Computed properties of Ag9Cu (Pmmm)

The starting structure is a calculated one from the Open Quantum Materials Database.

How was it computed?
r2SCAN: meta-GGA DFT (our DFT code), gave the structure
HSE06: hybrid DFT (our DFT code), relaxed for itself
PBEsol: plane-wave DFT (our DFT code), relaxed for itself

Computing times, on virtual CPUs of a shared AMD EPYC server
Method | k-points | One run
r2SCAN (our DFT code) | 10×8×2 | 83 s on 1 CPU
r2SCAN (VASP) | 10×8×2 | not given
PBEsol (our DFT code) | 10×8×2 | 58 s on 1 CPU
MGGAC (VASP) | 10×8×2 | not given
r2SCAN+SOC (our DFT code) | 10×8×2 | 56 s on 4 CPUs
HSE06 (our DFT code) | 10×8×2 | 44 s on 8 CPUs
One run is the wall time to compute the 10-atom cell from scratch, at fixed geometry with those k-points, plus any analysis of its bands, orbitals and charges, which differs between methods.

HSE06 tends to make a metal's bands too wide and its moments too large, so a GGA is often nearer to measurement. The density of states is a broadened average over interpolated bands, and can be 20% or more from the value at the Fermi level itself. A review of the runs doubts the density of states, as the k-mesh, or the interpolation on it, may be too coarse.

Where are the atoms?
The crystal is orthorhombic, Pmmm (No. 47), with a = 2.952 Å, b = 3.828 Å, c = 14.837 Å. Its sites are Cu 1a (0, 0, 0); Ag 1h (1/2, 1/2, 1/2), 2q (0, 0, 0.1924), 2q (0, 0, 0.3974), 2t (1/2, 1/2, 0.0919), 2t (1/2, 1/2, 0.2952).

What is known of its stability?
At 0 K, the machine-learned potential PET-MAD-S 1.6 finds no imaginary vibration in a supercell of 80 atoms. In r2SCAN it is unstable against its elements.

What does the calculation predict?
Property | Method and value
Formation energy (eV/atom) | r2SCAN gives 0.037, HSE06 gives 0.025, PBEsol gives 0.035
Volume per atom (Å³) | r2SCAN gives 16.76, HSE06 gives 17.22, PBEsol gives 16.19
Density of states at E_F (states/eV per atom) | r2SCAN gives 0.24, HSE06 gives 0.22, PBEsol gives 0.25
Highest phonon at Γ (cm⁻¹) | PBEsol gives 184

It has no band gap in r2SCAN. It has none in HSE06 either. With 13×10×3 k-points in place of 10×8×2, r2SCAN gives a density of states at E_F of 0.28 states/eV per atom. The tight-binding model GFN1-xTB disagrees on the volume per atom, giving 18.48 Å³.